Relaxed structures: Ir2CuZn5

In Ir2CuZn5, every Cu atom was replaced by Mn, Pd or Ag. Each began in the structure of Ir2CuZn5, and the atoms and the lattice relaxed within its symmetry.

Ir2CuZn5 (I4/mmm), relaxed in PBEsol (GPAW):
{"group": "I4/mmm", "cell": {"a": 5.32, "c": 7.431}, "sites": [["Cu", "2a", 0, 0, 0], ["Ir", "4c", 0, 0.5, 0], ["Zn", "2b", 0, 0, 0.5], ["Zn", "8f", 0.25, 0.25, 0.25]]}

Ir2AgZn5 (I4/mmm), held on the lattice of Ir2CuZn5, relaxed in PBEsol (GPAW):
{"group": "I4/mmm", "cell": {"a": 5.32, "c": 7.431}, "sites": [["Ag", "2a", 0, 0, 0], ["Ir", "4c", 0, 0.5, 0], ["Zn", "2b", 0, 0, 0.5], ["Zn", "8f", 0.25, 0.25, 0.25]]}
